Relaxed structures: SrCuFeO3

Films of SrCuFeO3 with (010) faces were cut to different thicknesses. Each has the bulk's composition, and bare surfaces. Indices refer to the conventional cell of the ordered crystal (Amm2). The in-plane lattice was held at the bulk's, and all atoms relaxed.

The (010) surface of SrCuFeO3 (Amm2), 3.9 Å film, spin-polarized, relaxed in PBEsol (Quantum ESPRESSO):
12
Lattice="11.4878 0 0 0 3.4374 0 0 0 14.9723" pbc="T T F"
O 3.641 0 6.231
O 7.815 0 6.353
Cu 9.696 0 6.462
Sr 5.506 1.719 6.492
O 0.103 0 6.733
Fe 1.959 0 6.827
Fe 7.703 0 8.146
O 5.847 0 8.239
Cu 3.952 0 8.511
Sr 11.249 1.719 8.48
O 2.071 0 8.62
O 9.384 0 8.741

The (010) surface of SrCuFeO3 (Amm2), 5.9 Å film, spin-polarized, relaxed in PBEsol (Quantum ESPRESSO):
18
Lattice="11.4878 0 0 0 3.4374 0 0 0 16.9446" pbc="T T F"
Cu 9.667 0 6.349
O 0.081 0 6.364
O 3.709 0 6.545
Fe 1.854 0 6.642
O 7.741 0 6.604
Sr 5.749 1.719 6.632
O 1.629 0 8.472
Cu 3.776 0 8.472
O 5.96 0 8.472
Fe 7.813 0 8.472
O 9.575 0 8.472
Sr 11.293 1.719 8.472
Fe 1.854 0 10.303
O 7.741 0 10.341
Sr 5.749 1.719 10.313
O 3.709 0 10.4
O 0.081 0 10.581
Cu 9.667 0 10.595

The (010) surface of SrCuFeO3 (Amm2), 7.9 Å film, spin-polarized, relaxed in PBEsol (Quantum ESPRESSO):
24
Lattice="11.4878 0 0 0 3.4374 0 0 0 18.9169" pbc="T T F"
O 3.739 0 6.425
Cu 9.669 0 6.371
O 0.049 0 6.483
Sr 5.737 1.719 6.54
Fe 1.867 0 6.623
O 7.799 0 6.605
Cu 3.819 0 8.34
O 5.866 0 8.322
Fe 7.71 0 8.437
Sr 11.349 1.719 8.418
O 1.801 0 8.587
O 9.524 0 8.684
O 3.78 0 10.233
O 7.545 0 10.329
Fe 1.966 0 10.48
Sr 5.605 1.719 10.499
O 0.122 0 10.595
Cu 9.562 0 10.577
O 2.055 0 12.312
Fe 7.611 0 12.294
O 5.793 0 12.434
Sr 11.48 1.719 12.377
Cu 3.925 0 12.546
O 9.483 0 12.492
